Relaxed structures from a DFT study of Se on O's site in Ga2O3 (C2/m)

They can include metastable forms and reference structures, such as a clean host or a free molecule. Learned potentials proposed many of the starting structures, and made any amorphous part.

A periodic cell (Ga64O95Se, charge +1, atomic moments summing to 0.8 μB), relaxed in r2SCAN:
160
Lattice="0 -12.1589 0 10.8679 0 5.6456 -2.7772 -6.0795 11.2817" pbc="T T T"
Ga 0.487 -12.154 1.084
O -0.297 -7.598 1.373
O -0.296 -4.547 1.374
Ga 0.709 -9.112 1.68
Ga 0.69 -6.072 1.655
Ga 0.712 -3.033 1.679
O 3.61 -10.661 2.209
O 3.559 -7.603 2.21
O 3.559 -4.55 2.209
O 3.61 -1.493 2.209
Se 1.507 -12.157 3.157
O 1.198 -6.077 3.416
O 1.166 -9.061 3.458
O 1.167 -3.093 3.458
Ga 4.061 -10.622 4.014
Ga 4.036 -7.589 3.984
Ga 4.035 -4.565 3.983
Ga 4.061 -1.532 4.013
O 5.035 -12.156 4.286
O 5.046 -9.102 4.266
O 5.042 -6.077 4.261
O 5.045 -3.052 4.265
Ga 6.945 -12.156 4.588
Ga 6.951 -9.101 4.578
Ga 0.825 -7.553 4.593
Ga 6.953 -6.077 4.584
Ga 0.824 -4.601 4.595
Ga 6.951 -3.051 4.579
Ga 0.79 -13.829 4.737
Ga 0.788 -10.486 4.738
O 2.732 -13.724 5.346
O 8.843 -12.156 5.277
O 2.734 -10.589 5.348
O 8.817 -9.107 5.273
O 2.712 -7.591 5.301
O 8.843 -6.076 5.281
O 2.712 -4.563 5.301
O 8.818 -3.046 5.274
O 0.653 -12.154 5.998
O 6.758 -10.64 5.987
O 0.648 -9.068 6.043
O 6.784 -7.591 5.982
O 0.661 -6.077 5.979
O 6.785 -4.561 5.982
O 0.647 -3.087 6.044
O 6.758 -1.513 5.987
Ga 2.541 -12.155 6.721
Ga 8.596 -10.612 6.684
Ga 2.572 -9.096 6.728
Ga 8.667 -7.591 6.674
Ga 2.561 -6.077 6.694
Ga 8.668 -4.561 6.674
Ga 2.571 -3.057 6.728
Ga 8.596 -1.541 6.684
O 10.499 -10.569 6.931
O 10.499 -1.579 6.931
O -1.673 -13.674 7
O 4.442 -12.154 7.031
O -1.674 -10.639 6.999
O 4.47 -9.104 7.035
O -1.697 -7.593 7.013
O 4.466 -6.075 7.025
O -1.697 -4.562 7.015
O 4.469 -3.045 7.035
Ga -0.716 -15.203 7.324
Ga 5.44 -13.672 7.315
Ga -0.686 -12.156 7.323
Ga 5.441 -10.635 7.316
Ga -0.716 -9.111 7.322
Ga 5.475 -7.588 7.309
Ga -0.691 -6.078 7.256
Ga 5.474 -4.561 7.307
O 8.313 -12.156 7.84
O 8.28 -9.1 7.848
O 8.302 -6.076 7.835
O 8.28 -3.053 7.848
O 2.166 -13.682 7.862
O 2.166 -10.63 7.864
O 2.192 -7.587 7.858
O 2.192 -4.568 7.858
O -0.153 -6.081 8.998
O -0.204 -15.188 9.079
O 5.936 -13.671 9.08
O -0.214 -12.159 9.091
O 5.936 -10.644 9.081
O -0.204 -9.131 9.077
O 5.938 -7.6 9.082
O 5.937 -4.556 9.081
Ga 2.651 -13.676 9.633
Ga 8.779 -12.161 9.618
Ga 2.652 -10.643 9.633
Ga 8.777 -9.11 9.612
Ga 2.687 -7.602 9.621
Ga 8.772 -6.081 9.606
Ga 2.687 -4.559 9.621
Ga 8.778 -3.051 9.612
O 3.661 -15.188 9.907
O 9.795 -13.682 9.891
O 3.654 -12.159 9.909
O 9.794 -10.637 9.891
O 3.662 -9.13 9.908
O 9.776 -7.593 9.915
O 3.672 -6.08 9.915
O 9.776 -4.567 9.915
Ga -0.527 -16.727 10.161
Ga 5.569 -15.192 10.23
Ga 5.565 -12.158 10.241
Ga 5.569 -9.124 10.231
Ga -0.528 -7.596 10.164
Ga 5.575 -6.078 10.231
Ga -0.575 -13.679 10.255
Ga -0.575 -10.641 10.253
O 1.342 -16.715 10.922
O 7.456 -15.187 10.929
O 1.311 -13.679 10.935
O 7.458 -12.158 10.932
O 1.312 -10.635 10.935
O 7.456 -9.128 10.93
O 1.343 -7.601 10.922
O 7.45 -6.078 10.922
O -0.698 -6.079 11.466
O -0.737 -15.223 11.647
O 5.395 -13.674 11.636
O -0.744 -12.156 11.639
O 5.395 -10.641 11.637
O -0.736 -9.089 11.644
O 5.395 -7.611 11.624
O 5.394 -4.545 11.624
Ga 1.148 -15.188 12.321
Ga 7.275 -13.675 12.334
Ga 1.139 -12.156 12.339
Ga 7.275 -10.639 12.334
Ga 1.151 -9.125 12.32
Ga 7.272 -7.607 12.307
Ga 1.212 -6.078 12.276
Ga 7.271 -4.548 12.307
O 3.047 -12.154 12.648
O 3.055 -15.197 12.657
O 3.056 -9.112 12.657
O 3.091 -6.076 12.651
Ga 4.074 -16.706 12.942
Ga 4.049 -13.671 12.934
Ga 4.051 -10.638 12.935
Ga 4.075 -7.603 12.941
O 6.871 -6.078 13.44
O 6.932 -15.202 13.491
O 6.932 -12.157 13.49
O 6.931 -9.113 13.492
O 4.532 -16.715 14.718
O 4.534 -13.669 14.703
O 4.535 -10.643 14.703
O 4.532 -7.597 14.718
Ga 7.344 -6.079 15.187
Ga 7.396 -15.213 15.271
Ga 7.402 -12.16 15.263
Ga 7.396 -9.105 15.271
O 8.393 -16.752 15.542
O 8.393 -7.566 15.541
O 8.393 -13.689 15.551
O 8.393 -10.63 15.551

A periodic cell (Ga64O95Se, charge +3, atomic moments summing to 0.8 μB), relaxed in r2SCAN:
160
Lattice="0 -12.1589 0 10.8679 0 5.6456 -2.7772 -6.0795 11.2817" pbc="T T T"
Ga 0.232 -12.148 0.477
O -0.29 -7.587 1.369
O -0.28 -4.506 1.39
Ga 0.69 -6.048 1.645
Ga 0.699 -9.105 1.665
Ga 0.716 -2.965 1.667
O 3.557 -7.633 2.164
O 3.542 -4.561 2.21
O 3.583 -1.547 2.177
O 3.168 -11.063 2.508
Se 1.601 -11.921 2.831
O 1.172 -9.076 3.446
O 1.212 -6.058 3.405
O 1.164 -2.986 3.461
Ga 4.024 -7.613 3.949
Ga 4.058 -4.578 3.978
Ga 4.062 -1.562 3.968
Ga 4.087 -10.668 4.184
O 5.042 -9.144 4.186
O 5.04 -6.106 4.237
O 5.056 -12.196 4.27
O 5.062 -3.057 4.257
Ga 6.946 -12.17 4.619
Ga 6.967 -9.115 4.58
Ga 0.835 -7.546 4.581
Ga 6.954 -6.085 4.58
Ga 0.842 -4.573 4.566
Ga 6.971 -3.055 4.582
Ga 0.755 -10.497 4.736
Ga 0.752 -13.819 4.807
O 2.679 -13.641 5.244
O 8.941 -12.15 5.321
O 8.832 -9.129 5.3
O 2.714 -7.603 5.278
O 8.841 -6.083 5.284
O 2.716 -4.534 5.286
O 8.835 -3.034 5.3
O 2.683 -10.612 5.365
O 0.622 -12.161 5.938
O 6.759 -10.651 5.983
O 0.634 -9.07 6.031
O 6.779 -7.608 5.969
O 0.676 -6.066 5.959
O 6.789 -4.556 5.977
O 6.783 -1.501 5.99
O 0.646 -3.091 6.06
Ga 2.53 -12.142 6.707
Ga 8.587 -10.594 6.74
Ga 2.545 -9.091 6.734
Ga 8.666 -7.58 6.675
Ga 2.56 -6.07 6.681
Ga 8.679 -4.554 6.677
Ga 2.57 -3.068 6.715
Ga 8.607 -1.552 6.745
O -1.677 -13.689 6.982
O 4.438 -12.144 6.996
O -1.69 -10.639 6.97
O 10.527 -10.626 7.022
O 4.458 -9.116 6.986
O -1.715 -7.578 7.029
O 4.459 -6.066 7.007
O -1.713 -4.577 7.041
O 4.459 -3.024 7.003
O 10.519 -1.476 7.038
Ga -0.676 -6.08 7.229
Ga -0.731 -15.218 7.328
Ga 5.442 -13.658 7.303
Ga -0.715 -12.155 7.295
Ga 5.439 -10.632 7.331
Ga -0.74 -9.108 7.296
Ga 5.457 -7.59 7.286
Ga 5.467 -4.549 7.289
O 2.159 -13.678 7.81
O 8.251 -12.146 7.849
O 2.189 -7.578 7.843
O 8.313 -6.065 7.83
O 2.135 -10.634 7.858
O 8.277 -9.079 7.86
O 2.19 -4.564 7.866
O 8.277 -3.055 7.87
O -0.127 -6.078 8.975
O -0.225 -15.208 9.09
O 5.907 -13.666 9.075
O -0.233 -12.155 9.059
O 5.94 -10.643 9.084
O -0.241 -9.13 9.054
O 5.908 -7.602 9.062
O 5.904 -4.542 9.067
Ga 2.669 -13.656 9.57
Ga 8.75 -12.135 9.617
Ga 2.635 -10.642 9.623
Ga 8.782 -9.087 9.621
Ga 2.714 -7.606 9.594
Ga 8.797 -6.058 9.592
Ga 2.688 -4.561 9.628
Ga 8.801 -3.023 9.623
O 3.628 -15.177 9.923
O 9.82 -13.634 9.862
O 3.652 -12.148 9.889
O 9.785 -10.626 9.871
O 3.657 -9.142 9.887
O 9.788 -7.577 9.92
O 3.655 -6.077 9.946
O 9.796 -4.541 9.929
Ga -0.506 -16.749 10.149
Ga -0.505 -7.602 10.125
Ga 5.551 -15.184 10.219
Ga -0.603 -13.657 10.217
Ga 5.557 -12.156 10.246
Ga -0.595 -10.639 10.236
Ga 5.557 -9.124 10.223
Ga 5.571 -6.075 10.204
O 7.456 -15.177 10.918
O 1.307 -13.647 10.86
O 7.442 -12.167 10.937
O 1.295 -10.636 10.924
O 7.447 -9.123 10.922
O 1.355 -7.624 10.885
O 7.448 -6.069 10.88
O 1.354 -16.723 11.012
O -0.704 -6.095 11.425
O 5.374 -13.694 11.644
O -0.748 -12.166 11.619
O 5.389 -10.642 11.639
O -0.748 -9.079 11.613
O 5.373 -7.613 11.603
O 5.373 -4.53 11.604
O -0.714 -15.257 11.655
Ga 1.187 -15.072 12.151
Ga 7.268 -7.623 12.245
Ga 1.213 -6.184 12.212
Ga 7.273 -4.534 12.24
Ga 7.259 -13.684 12.341
Ga 1.129 -12.136 12.329
Ga 7.256 -10.643 12.344
Ga 1.148 -9.158 12.305
O 3.035 -12.17 12.637
O 3.003 -15.242 12.704
O 3.056 -9.115 12.663
O 3.043 -6.074 12.721
Ga 4.027 -13.693 12.939
Ga 4.044 -10.65 12.935
Ga 4.081 -7.607 12.95
Ga 4.091 -16.728 12.95
O 6.796 -6.076 13.325
O 6.951 -15.234 13.497
O 6.929 -12.168 13.491
O 6.949 -9.093 13.496
O 4.58 -16.745 14.729
O 4.533 -13.693 14.7
O 4.54 -10.648 14.702
O 4.59 -7.583 14.726
Ga 7.2 -6.098 15.035
Ga 7.387 -15.245 15.28
Ga 7.392 -12.173 15.262
Ga 7.393 -9.101 15.28
O 8.38 -13.716 15.548
O 8.378 -10.634 15.547
O 8.339 -16.853 15.631
O 8.337 -7.49 15.614

A periodic cell (Ga64O95Se, charge +6), relaxed in r2SCAN:
160
Lattice="0 -12.1589 0 10.8679 0 5.6456 -2.7772 -6.0795 11.2817" pbc="T T T"
Ga -0.009 -12.161 0.427
O -0.273 -7.632 1.374
O -0.27 -4.554 1.372
O -0.338 -1.494 1.445
O -0.351 -10.681 1.452
Ga 0.687 -9.168 1.649
Ga 0.704 -6.093 1.619
Ga 0.687 -3.014 1.646
O 3.554 -7.656 2.147
O 3.555 -4.541 2.146
Se 2.327 -12.177 2.265
O 3.447 -10.87 2.315
O 3.442 -1.328 2.314
O 1.179 -9.202 3.427
O 1.226 -6.098 3.382
O 1.181 -2.996 3.424
Ga 4.058 -7.611 3.919
Ga 4.06 -4.575 3.918
Ga 4.145 -10.64 4.154
O 5.088 -9.127 4.184
O 5.042 -6.094 4.216
O 5.092 -3.062 4.183
Ga 4.144 -1.552 4.153
O 5.104 -12.176 4.271
Ga 0.841 -7.593 4.532
Ga 0.841 -4.604 4.531
Ga 6.999 -9.107 4.611
Ga 6.965 -6.096 4.559
Ga 7.006 -3.089 4.61
Ga 6.987 -12.178 4.671
Ga 0.688 -13.862 4.751
Ga 0.688 -10.501 4.75
O 2.636 -13.641 5.206
O 2.637 -10.72 5.206
O 2.719 -7.649 5.224
O 2.72 -4.547 5.222
O 8.989 -12.183 5.317
O 8.854 -9.136 5.335
O 8.849 -6.1 5.281
O 8.861 -3.065 5.331
O 0.599 -12.18 5.827
O 6.778 -10.671 6.003
O 0.636 -9.09 6.013
O 6.782 -7.615 5.963
O 0.678 -6.1 5.951
O 6.785 -4.581 5.964
O 0.637 -3.113 6.012
O 6.783 -1.531 6
Ga 2.529 -12.184 6.65
Ga 2.544 -9.13 6.646
Ga 2.568 -6.101 6.569
Ga 2.546 -3.075 6.644
Ga 8.68 -7.593 6.677
Ga 8.683 -4.6 6.677
Ga 8.577 -10.577 6.806
Ga 8.591 -1.611 6.795
O -1.681 -13.714 6.947
O -1.682 -10.653 6.941
O 4.439 -9.16 6.947
O 4.442 -3.042 6.948
O 4.434 -12.185 6.957
O 4.425 -6.099 7.009
O -1.683 -7.577 7.092
O -1.683 -4.625 7.101
Ga -0.723 -12.182 7.239
Ga 5.444 -7.623 7.25
Ga -0.729 -15.234 7.286
Ga 5.441 -13.691 7.324
Ga 5.432 -10.673 7.324
Ga -0.735 -9.131 7.282
Ga -0.605 -6.1 7.298
Ga 5.446 -4.577 7.25
O 2.141 -13.703 7.77
O 8.236 -12.177 7.836
O 2.141 -10.664 7.769
O 2.145 -7.604 7.757
O 8.31 -6.096 7.834
O 2.145 -4.599 7.757
O 8.232 -9.066 7.881
O 8.244 -3.122 7.877
O -0.2 -15.193 9.042
O -0.202 -12.185 8.998
O -0.203 -9.175 9.038
O 5.935 -13.696 9.078
O 5.929 -10.668 9.077
O 5.753 -7.609 9.061
O 5.763 -4.593 9.061
O -0.197 -6.103 9.157
Ga 2.74 -7.719 9.432
Ga 2.736 -4.48 9.434
Ga 2.636 -13.662 9.54
Ga 2.636 -10.703 9.539
Ga 8.726 -12.183 9.606
Ga 8.784 -9.123 9.62
Ga 8.828 -6.099 9.583
Ga 8.784 -3.075 9.621
O 9.777 -13.683 9.834
O 9.775 -10.676 9.835
O 3.64 -15.156 9.888
O 3.654 -12.183 9.854
O 3.636 -9.206 9.89
O 9.805 -7.625 9.926
O 9.804 -4.574 9.928
Ga -0.542 -16.657 10.134
Ga -0.546 -7.711 10.13
O 3.439 -6.099 10.093
Ga 5.557 -15.202 10.221
Ga -0.588 -13.662 10.178
Ga 5.556 -12.182 10.246
Ga -0.585 -10.706 10.175
Ga 5.554 -9.162 10.22
Ga 5.578 -6.101 10.229
O 1.373 -16.686 10.861
O 7.455 -15.228 10.92
O 1.302 -13.688 10.858
O 7.432 -12.181 10.939
O 1.301 -10.674 10.857
O 7.452 -9.136 10.916
O 1.373 -7.673 10.859
O 7.464 -6.102 10.859
O -0.706 -15.329 11.632
O 5.378 -13.72 11.64
O -0.736 -12.18 11.582
O 5.378 -10.646 11.64
O -0.705 -9.029 11.631
O 5.385 -7.639 11.586
Ga 2.058 -6.101 11.557
O 5.39 -4.565 11.59
O -0.796 -6.095 11.852
Ga 1.202 -15.118 12.181
Ga 1.201 -9.238 12.177
Ga 7.316 -7.643 12.216
Ga 7.318 -4.564 12.221
Ga 7.251 -13.705 12.345
Ga 1.132 -12.179 12.301
Ga 7.251 -10.662 12.345
O 3.028 -12.181 12.622
O 3.039 -15.289 12.69
O 3.039 -9.073 12.691
Ga 4.027 -13.704 12.931
Ga 4.027 -10.659 12.931
O 3.23 -6.102 12.895
Ga 4.235 -16.682 13.034
Ga 4.235 -7.68 13.032
O 6.782 -6.104 13.289
O 6.957 -15.277 13.499
O 6.94 -12.185 13.491
O 6.96 -9.091 13.496
O 4.55 -13.705 14.69
O 4.552 -10.65 14.689
O 4.675 -16.747 14.799
O 4.683 -7.607 14.795
Ga 7.197 -6.12 14.982
Ga 7.376 -15.257 15.287
Ga 7.401 -12.189 15.261
Ga 7.384 -9.123 15.283
O 8.395 -13.738 15.539
O 8.397 -10.642 15.537
O 8.35 -16.894 15.681
O 8.353 -7.489 15.668

A periodic cell (Ga64O95Se, charge +5, atomic moments summing to 0.8 μB), relaxed in r2SCAN:
160
Lattice="0 -12.1589 0 10.8679 0 5.6456 -2.7772 -6.0795 11.2817" pbc="T T T"
Ga 0.13 -12.041 0.237
O -0.311 -10.701 1.435
O -0.292 -7.644 1.386
O -0.249 -4.529 1.378
Ga 0.709 -9.171 1.677
Ga 0.685 -6.116 1.65
Ga 0.879 -3.147 1.74
O 0.362 -1.25 1.7
O 3.522 -10.676 2.167
O 3.535 -7.612 2.219
O 3.522 -4.513 2.159
O 3.109 -1.197 2.388
Se 1.598 -12.443 2.537
O 1.208 -6.089 3.412
O 1.165 -9.17 3.463
O 1.203 -3.056 3.53
Ga 4.006 -4.553 3.947
Ga 4.006 -10.584 3.958
Ga 4.06 -7.583 3.987
Ga 4.011 -1.519 4.137
O 4.965 -12.141 4.202
O 5.054 -9.123 4.249
O 5.039 -6.048 4.236
O 5.018 -3.007 4.16
Ga 6.801 -12.135 4.602
Ga 6.969 -9.102 4.583
Ga 0.837 -7.58 4.572
Ga 6.956 -6.071 4.574
Ga 0.824 -4.631 4.621
Ga 6.945 -3.048 4.567
Ga 0.696 -13.856 4.85
Ga 0.706 -10.469 4.815
O 2.617 -10.715 5.199
O 2.606 -13.664 5.305
O 8.83 -9.151 5.316
O 2.711 -7.624 5.292
O 8.842 -6.061 5.286
O 2.705 -4.556 5.296
O 8.844 -2.973 5.335
O 9.03 -12.238 5.427
O 0.582 -12.159 5.907
O 6.78 -10.7 5.991
O 6.785 -7.601 5.97
O 0.663 -6.099 5.986
O 6.789 -4.512 5.971
O 6.657 -1.488 5.959
O 0.631 -9.051 6.066
O 0.606 -3.127 6.083
Ga 2.503 -12.162 6.684
Ga 2.55 -9.077 6.724
Ga 8.668 -7.585 6.678
Ga 2.556 -6.096 6.691
Ga 8.694 -4.554 6.666
Ga 8.395 -1.533 6.716
Ga 8.604 -10.59 6.778
Ga 2.511 -3.096 6.754
O -1.698 -13.684 6.954
O 4.403 -12.153 6.954
O -1.686 -10.629 6.978
O 4.444 -9.136 6.986
O 4.452 -6.092 7.005
O -1.736 -4.6 7.046
O 4.417 -3.052 6.958
O -1.731 -7.578 7.067
Ga -0.789 -15.221 7.328
Ga 5.34 -13.68 7.341
Ga -0.737 -12.163 7.302
Ga 5.423 -10.657 7.305
Ga -0.748 -9.098 7.332
Ga 5.457 -7.613 7.281
Ga -0.683 -6.087 7.269
Ga 5.444 -4.566 7.266
O 2.128 -13.682 7.828
O 2.136 -10.635 7.793
O 8.332 -6.058 7.821
O 8.392 -3.018 7.843
O 8.303 -12.185 7.855
O 8.262 -9.089 7.871
O 2.173 -7.59 7.876
O 2.163 -4.602 7.864
O -0.176 -6.09 9.045
O 5.91 -4.542 9.04
O -0.252 -15.192 9.068
O 5.945 -13.673 9.057
O -0.235 -12.18 9.057
O 5.91 -10.662 9.067
O -0.245 -9.113 9.094
O 5.902 -7.622 9.055
Ga 2.609 -13.677 9.609
Ga 8.749 -12.171 9.641
Ga 2.665 -10.676 9.552
Ga 8.784 -9.113 9.626
Ga 2.7 -7.604 9.624
Ga 8.803 -6.086 9.587
Ga 2.74 -4.553 9.593
Ga 8.795 -3.054 9.632
O 9.812 -13.672 9.845
O 9.799 -10.663 9.848
O 3.655 -15.164 9.869
O 3.648 -12.182 9.862
O 3.618 -9.154 9.922
O 9.793 -7.606 9.927
O 9.793 -4.566 9.919
O 3.66 -6.088 9.962
Ga -0.479 -16.697 10.15
Ga 5.552 -15.188 10.21
Ga -0.61 -13.683 10.248
Ga 5.549 -12.168 10.245
Ga -0.601 -10.677 10.207
Ga 5.543 -9.14 10.21
Ga -0.519 -7.599 10.184
Ga 5.579 -6.08 10.181
O 1.374 -16.69 10.887
O 7.451 -15.185 10.909
O 1.286 -13.694 10.93
O 7.435 -12.159 10.938
O 1.314 -10.686 10.855
O 7.45 -9.149 10.921
O 7.447 -6.085 10.862
O 1.356 -7.58 11.014
O -0.734 -6.027 11.513
O -0.757 -15.253 11.615
O 5.376 -13.681 11.628
O -0.754 -12.162 11.621
O 5.373 -10.633 11.637
O -0.686 -9.089 11.627
O 5.376 -7.646 11.586
O 5.373 -4.536 11.583
Ga 1.233 -9.258 12.133
Ga 7.274 -7.637 12.212
Ga 1.317 -5.968 12.172
Ga 7.265 -4.538 12.221
Ga 1.143 -15.168 12.317
Ga 7.242 -13.678 12.339
Ga 1.124 -12.191 12.332
Ga 7.249 -10.638 12.346
O 3.027 -12.148 12.646
O 3.048 -15.223 12.688
O 3.025 -9.07 12.724
O 3.091 -6.086 12.752
Ga 4.033 -13.672 12.931
Ga 4.036 -10.633 12.935
Ga 4.118 -16.702 12.957
Ga 4.136 -7.599 12.958
O 6.746 -6.097 13.27
O 6.929 -15.237 13.481
O 6.92 -12.157 13.49
O 6.942 -9.078 13.509
O 4.623 -16.765 14.748
O 4.539 -13.677 14.701
O 4.543 -10.614 14.702
O 4.622 -7.538 14.758
Ga 7.03 -6.141 14.982
Ga 7.361 -15.239 15.265
Ga 7.389 -12.171 15.258
Ga 7.387 -9.098 15.288
O 8.364 -13.717 15.542
O 8.258 -16.895 15.577
O 8.373 -10.624 15.555
O 8.296 -7.461 15.706

A periodic cell (Ga32O47Se, charge +2), relaxed in r2SCAN:
80
Lattice="7.5168 1.5199 -5.6385 -6.1282 7.5993 -0.0024 4.7396 7.5993 5.6432" pbc="T T T"
O 3.462 6.123 -5.237
Ga 5.354 5.944 -4.727
Ga 1.83 9.064 -4.697
Ga 5.26 3.021 -4.574
O 7.165 3.045 -4.287
O 0.999 7.497 -4.325
Ga 8.237 4.52 -3.957
Ga 2.107 6.062 -3.938
O 4.941 1.499 -3.435
O 4.937 4.574 -3.438
O 4.601 8.014 -3.141
Se 3.044 8.911 -2.637
O 2.583 3.003 -2.23
O 2.556 5.962 -2.164
O 8.727 7.607 -2.19
O 2.576 12.155 -2.18
Ga 5.441 4.54 -1.67
Ga -0.651 9.098 -1.691
Ga 5.45 10.68 -1.65
Ga -0.685 6.033 -1.624
Ga 5.437 13.71 -1.609
Ga 5.499 7.62 -1.474
O 0.384 10.615 -1.454
O 6.439 6.077 -1.408
O 0.314 7.563 -1.365
O 0.283 4.501 -1.32
O 6.454 9.158 -1.327
O 6.443 12.192 -1.34
Ga 2.277 1.492 -1.135
Ga 8.362 6.099 -1.051
Ga 2.204 4.463 -1.032
Ga 8.362 9.129 -1.043
Ga 2.175 7.415 -0.934
Ga 2.203 10.785 -0.863
O -1.978 9.136 -0.383
O 4.124 4.529 -0.346
O 4.109 7.545 -0.268
O 10.254 9.112 -0.336
O 4.114 10.661 -0.315
O 4.077 13.654 -0.333
O -1.985 6.058 -0.229
O -4.02 7.608 0.174
O 8.155 7.598 0.338
O 2.034 9.117 0.283
O 2.05 3.002 0.366
O 2.033 5.995 0.391
O 8.164 10.637 0.352
O 2.041 12.207 0.407
Ga -2.144 7.694 0.982
Ga 3.927 9.112 1.044
Ga -2.163 10.673 1.044
Ga 3.939 6.038 1.079
Ga 3.955 12.161 1.1
Ga 3.848 15.144 1.082
O -0.24 10.641 1.335
O 5.835 6.074 1.405
O -0.284 7.567 1.406
O 5.82 9.095 1.402
O 5.844 12.149 1.402
O -0.336 4.539 1.457
Ga 6.818 10.621 1.647
Ga 0.706 6.044 1.697
Ga 6.84 7.59 1.656
Ga 0.719 9.106 1.655
Ga 0.703 12.164 1.709
O 3.599 4.56 2.247
O 3.476 7.59 2.166
O -2.441 9.176 2.185
O 3.553 10.609 2.211
O 3.535 13.641 2.263
O 1.194 9.112 3.425
O 1.287 15.163 3.379
O 1.203 12.151 3.47
Ga 3.967 7.592 3.892
Ga 4.062 10.576 3.969
O 5.05 9.044 4.298
O -1.084 13.738 4.324
Ga 0.811 10.619 4.584
Ga 0.873 13.677 4.552
O 2.697 10.594 5.256

A periodic cell (Ga64O95Se, charge +2), relaxed in r2SCAN:
160
Lattice="0 -12.1589 0 10.8679 0 5.6456 -2.7772 -6.0795 11.2817" pbc="T T T"
Ga 0.448 -12.217 1.006
O -0.288 -7.645 1.388
O -0.301 -4.59 1.366
Ga 0.728 -9.16 1.681
Ga 0.689 -6.113 1.65
Ga 0.692 -3.079 1.679
O 3.651 -10.568 2.181
O 3.544 -7.581 2.218
O 3.553 -4.522 2.172
O 3.201 -1.087 2.517
Se 1.653 -12.344 3.04
O 1.21 -6.11 3.411
O 1.183 -9.139 3.469
O 1.168 -3.135 3.453
Ga 4.054 -10.582 3.985
Ga 4.044 -7.567 3.989
Ga 4.009 -4.538 3.956
O -1.014 -10.69 4.206
O 5.03 -6.042 4.246
O 5.036 -3.02 4.197
Ga 4.109 -1.477 4.185
O 5.06 -12.099 4.302
O 5.05 -9.079 4.278
Ga 6.968 -12.137 4.594
Ga 6.958 -9.094 4.582
Ga 0.835 -7.583 4.585
Ga 6.942 -6.07 4.588
Ga 0.82 -4.632 4.591
Ga 6.955 -3.049 4.576
Ga 0.755 -13.856 4.714
Ga 0.807 -10.499 4.797
O 8.855 -12.159 5.287
O 2.723 -10.608 5.325
O 8.826 -9.116 5.286
O 2.713 -7.604 5.306
O 8.836 -6.082 5.285
O 2.709 -4.563 5.293
O 8.808 -3.059 5.271
O 2.708 -13.715 5.382
O 0.645 -12.156 5.947
O 6.771 -10.64 5.993
O 6.783 -7.596 5.987
O 0.665 -6.092 5.975
O 6.769 -4.562 5.974
O 0.639 -3.092 6.038
O 6.743 -1.519 5.982
O 0.65 -9.068 6.061
Ga 2.535 -12.171 6.728
Ga 8.607 -10.627 6.697
Ga 2.581 -9.094 6.731
Ga 8.672 -7.613 6.682
Ga 2.56 -6.088 6.693
Ga 8.659 -4.587 6.673
Ga 2.553 -3.064 6.736
Ga 8.573 -1.571 6.694
O 10.469 -1.634 6.925
O -1.678 -13.673 6.975
O 4.44 -12.169 7.029
O -1.667 -10.629 6.983
O 10.516 -10.632 6.995
O 4.467 -9.119 7.046
O -1.699 -7.591 7.03
O 4.459 -6.087 7.027
O -1.704 -4.57 7.024
O 4.463 -3.045 7.008
Ga -0.729 -15.204 7.31
Ga 5.444 -13.683 7.338
Ga -0.696 -12.156 7.293
Ga 5.447 -10.65 7.309
Ga -0.716 -9.104 7.338
Ga 5.474 -7.598 7.31
Ga -0.685 -6.079 7.254
Ga 5.462 -4.567 7.302
O 8.291 -12.178 7.838
O 2.156 -10.639 7.842
O 8.302 -6.103 7.838
O 2.187 -4.578 7.85
O 8.256 -3.087 7.846
O 2.143 -13.686 7.87
O 8.288 -9.125 7.861
O 2.189 -7.594 7.881
O -0.141 -6.084 9
O -0.215 -15.177 9.063
O 5.949 -13.68 9.092
O -0.225 -12.163 9.062
O 5.915 -10.65 9.083
O -0.202 -9.121 9.098
O 5.918 -7.607 9.087
O 5.916 -4.562 9.079
Ga 2.647 -13.681 9.633
Ga 8.771 -12.185 9.61
Ga 2.676 -10.661 9.595
Ga 8.807 -9.151 9.618
Ga 2.674 -7.602 9.649
Ga 8.776 -6.111 9.609
Ga 2.697 -4.558 9.605
Ga 8.757 -3.081 9.609
O 3.663 -15.187 9.89
O 9.776 -13.713 9.872
O 3.66 -12.172 9.904
O 3.636 -9.135 9.944
O 9.79 -7.623 9.923
O 9.772 -4.591 9.916
O 3.653 -6.085 9.951
Ga -0.534 -16.708 10.141
Ga 5.563 -15.199 10.239
Ga -0.589 -13.676 10.24
Ga 5.568 -12.162 10.246
Ga -0.603 -10.664 10.218
Ga 5.567 -9.129 10.23
Ga -0.542 -7.58 10.167
Ga 5.57 -6.082 10.23
O 1.341 -16.692 10.889
O 7.445 -15.203 10.934
O 1.303 -13.669 10.93
O 7.458 -12.147 10.931
O 1.309 -10.67 10.878
O 7.467 -9.14 10.924
O 7.446 -6.091 10.918
O 1.34 -7.595 11.024
O -0.694 -6.06 11.455
O -0.738 -15.217 11.632
O 5.398 -13.666 11.638
O -0.747 -12.149 11.626
O 5.38 -10.625 11.644
O 5.384 -7.622 11.628
O 5.375 -4.558 11.629
O -0.721 -9.068 11.668
Ga 1.174 -9.234 12.165
Ga 1.195 -5.965 12.25
Ga 1.158 -15.145 12.311
Ga 7.27 -13.675 12.337
Ga 1.131 -12.172 12.338
Ga 7.27 -10.633 12.337
Ga 7.274 -7.61 12.296
Ga 7.262 -4.55 12.305
O 3.068 -15.169 12.636
O 3.038 -12.137 12.64
O 2.998 -9.076 12.704
O 3.04 -6.082 12.707
Ga 4.049 -16.695 12.945
Ga 4.056 -13.648 12.938
Ga 4.032 -10.616 12.937
Ga 4.079 -7.586 12.95
O 6.857 -6.082 13.43
O 6.934 -15.202 13.493
O 6.933 -12.151 13.487
O 6.937 -9.104 13.491
O 4.54 -16.701 14.714
O 4.533 -13.655 14.708
O 4.525 -10.632 14.699
O 4.538 -7.586 14.724
Ga 7.326 -6.068 15.169
Ga 7.395 -15.207 15.272
Ga 7.387 -12.152 15.262
Ga 7.385 -9.089 15.273
O 8.384 -13.677 15.55
O 8.381 -10.617 15.546
O 8.383 -16.752 15.563
O 8.383 -7.546 15.57
